Monoclinic K4NiPtSe4 from first principles

This crystal was modelled from Na2PtSe2 (Cmc21) by replacing 50% of the Pt by Ni in an ordered pattern, then replacing Na by K.

How was it computed?
We optimised the atoms and lattice with plane-wave PBEsol in VASP, keeping the symmetry. We then ran G0W0@r2SCAN (VASP) on the result. For comparison we relaxed it with the machine-learned potential SevenNet-l3i5.

Computing times, on virtual CPUs of a shared Intel Xeon server
Method | k-points | One run
PBEsol (VASP) | 9×9×3 | not given
r2SCAN (GPAW) | 9×9×3 | 33 min on 8 CPUs
HSE06 (VASP) | 5×5×2 | not given
G0W0@r2SCAN (VASP) | 4×4×1 | not given
evGW0@PBEsol (VASP) | 4×4×1 | not given
SevenNet-l3i5 | n/a | under 1 s on 1 CPU
One run is the wall time to compute the 10-atom cell from scratch, at fixed geometry with those k-points, plus any analysis of its bands, orbitals and charges, which differs between methods.

The G0W0@r2SCAN gap is rough, as its basis and k-mesh aren't fully converged. The properties listed below are for a state with no moment on Ni. Spin-orbit coupling is left out of the properties listed below, though the crystal holds Pt.

Where are the atoms?
data_K4NiPtSe4
_symmetry_space_group_name_H-M 'Cm'
_symmetry_Int_Tables_number 8
_cell_length_a 11.911
_cell_length_b 3.669
_cell_length_c 12.178
_cell_angle_alpha 90
_cell_angle_beta 90.4
_cell_angle_gamma 90
loop_
_atom_site_label
_atom_site_fract_x
_atom_site_fract_y
_atom_site_fract_z
K1 0.0757 0 0.9912
K2 0.93 0 0.4876
K3 0.323 0 0.7767
K4 0.6707 0 0.2737
Se1 0.0516 0 0.7278
Se2 0.9418 0 0.2202
Se3 0.2067 0 0.5067
Se4 0.8 0 0.0169
Ni1 0.3709 0 0.1182
Pt1 0.6295 0 0.6173

What is known of its stability?
At 0 K, SevenNet-l3i5 finds no imaginary vibration in a supercell of 40 atoms.

What does the calculation predict?
Method | Band gap (eV) | Formation energy (eV/atom) | Volume per atom (Å³) | Bulk modulus (GPa)
PBEsol | 0.59 | −0.824 | 26.61 | n/a
G0W0@r2SCAN | 1.74 | n/a | n/a | n/a
SevenNet-l3i5 | n/a | −0.864 | 28.07 | 28

In PBEsol the gap is indirect; the valence edge is mainly Ni d; the conduction edge is mainly Ni d and Se p. The self-consistent evGW0@PBEsol in the program VASP gives a band gap of 1.70 eV.